Magnetic moments of GdNi2Ga9 (P6/mmm)

The starting structure is that of CaCo2Al9 (P6/mmm), with Ca replaced by Gd, Al replaced by Ga, and Co replaced by Ni.

VASP relaxed the atoms and the lattice in PBE+U, with PBE PAW potentials (Ni_pv, Ga_d, Gd), a 520 eV cutoff, Gaussian smearing of 0.1 eV, U = 6 eV on Gd f and 4×4×7 k-points along the computed cell's own vectors. The spins are collinear and spin–orbit coupling is left out, so no moment has an orbital part. An atom's moment is the part within a sphere round it, so the atoms' moments needn't add up to the cell's. In a test, a search of spin orders like the one below ended with antiparallel spins for three in four known antiferromagnets, and with parallel ones for seven in eight ferromagnets.

Computing times, on virtual CPUs of a shared server
Method | k-points | Work | Runs | Total CPU time
PBE+U (VASP) | 4×4×7 | 1 cell of 12 atoms, relaxed | 6 | 8.8 h
A total includes any relaxation, mostly from another method's geometry, and further runs for band edges, spin states, other properties or references, whose cells and meshes can differ.

A machine-learned potential finds that the relaxed structure, once disturbed, distorts and gains about 10 meV per atom or more. The PBE+U formation energy is against the pure elements, each relaxed by the same method, and has no fitted corrections. In a test on known compounds, such values lay typically 0.05 eV per atom from measured enthalpies, and over 0.18 in one case of ten. It doesn't show whether the crystal is stable against other compounds.

The crystal is hexagonal (P6/mmm). Its 12-atom cell in POSCAR format:
GdNi2Ga9
1.0
8.0281 0 0
-4.0141 6.9526 0
0 0 3.7736
Ni Ga Gd
2 9 1
Direct
0.3333 0.6667 0
0.6667 0.3333 0
0.5 0 0
0.5 0.5 0
0 0.5 0
0.2019 0.4038 0.5
0.7981 0.2019 0.5
0.4038 0.2019 0.5
0.5962 0.7981 0.5
0.2019 0.7981 0.5
0.7981 0.5962 0.5
0 0 0

Spin moments in μB, in the same order of atoms:
PBE+U: 0.02 0.02 0.00 0.00 0.00 −0.01 −0.01 −0.01 −0.01 −0.01 −0.01 7.03

Property | Method and value
Net spin moment of the 12-atom cell | PBE+U gives 7.55 μB
Formation energy | PBE+U gives −0.246 eV/atom
Volume | PBE+U gives 17.55 Å³ per atom

In PBE+U the state given has parallel spins, and no gap or one of under 0.1 eV. Its spins started with sizes of 1.5 μB on Ni and 7 μB on Gd. The crystal was first relaxed from a start with the spin of Gd opposed to those of the 3d metals, and two other patterns of signs were then tried at that geometry. The first state is the one given. The nearest other had antiparallel spins that cancel, and lay 22 meV per atom of Gd above it. An order that wasn't tried may lie lower. The relaxation kept the symmetry of the atoms and their starting spins. Any distortions of under 0.02 Å were then averaged out.